Crystal record: Sr2Ir3Au (R-3m)

Sr2Ir3Au was built from Sr2Ir3Rh (R-3m) by replacing Rh by Au.

Structure relaxed by PBEsol in a DFT program. Relaxed separately: the machine-learned potential PET-OMat-S.

Computing times, on virtual CPUs of a shared AMD EPYC server
Method | k-points | One run
PBEsol | 9×9×9 | 38 s on 1 CPU
r2SCAN | 9×9×9 | 68 s on 1 CPU
HSE06 | 7×7×7 | 34 s on 6 CPUs
HISS | 7×7×7 | 36 s on 6 CPUs
PET-OMat-S | n/a | under 1 s on 1 CPU
One run is the wall time to compute the 6-atom cell from scratch, at fixed geometry with those k-points, plus any analysis of its bands, orbitals and charges, which differs between methods.

The plasma energy is the unscreened one, from the bands' slopes on the Fermi surface, which was sampled on a fine grid of its own, and not on the k-mesh. It is not the plasmon's energy, which is shifted by transitions between bands. Among metals that have been measured, Drude fits to optical data mostly come within 10% of such values for simple and noble metals. They are up to about 40% lower for transition metals and their compounds, and lower still for strongly correlated ones. The mean over directions is a root mean square. Spin-orbit coupling can matter with Au and Ir: in tests on metals with 5d elements, it lowered the plasma energy by 5% typically and 17% at most. The product ρλ of resistivity and mean free path follows from the Fermi surface alone, which was sampled on a fine grid of its own, and not on the k-mesh. It assumes one mean free path λ for all electrons, and gives neither ρ nor λ by itself. The smaller it is, the less resistivity a thin film's or wire's surfaces add. As a guide to real films it is rough: among metals that have been measured, fits to resistivity against thickness match it for some, and are larger for most, at times tenfold. The mean over directions is a harmonic one, and can be far from the value in any one direction: here the values in the basal plane and along c differ by a factor of up to 1.6. Spin-orbit coupling can matter with Au and Ir: in tests on W and Pt, it raised ρλ by 10 to 25%.

The crystal is trigonal (R-3m). Its primitive cell in extended XYZ format, in Å:
6
Lattice="2.7108 1.5651 4.5234 -2.7108 1.5651 4.5234 0 -3.1302 4.5234" pbc="T T T"
Sr 0 0 5.126
Sr 0 0 8.444
Au 0 0 0
Ir 0 -1.565 2.262
Ir 1.355 0.783 2.262
Ir -1.355 0.783 2.262

At 0 K, PBEsol finds no imaginary vibration in a supercell of 48 atoms, though r2SCAN in a DFT program finds an imaginary vibration in a supercell of 48 atoms, which may only come from too few k-points.

Formation energy (eV/atom): PBEsol gives −0.282, PET-OMat-S gives −0.306
Volume per atom (Å³): PBEsol gives 19.19, PET-OMat-S gives 20.00
Drude plasma energy (mean over directions), in eV: PBEsol gives 3.42
Resistivity times mean free path, ρλ (mean over directions), in 10⁻¹⁶ Ω m²: PBEsol gives 13.9

It has no band gap in PBEsol, and the states at the Fermi level are mainly Ir d. It has none in HSE06 or HISS either.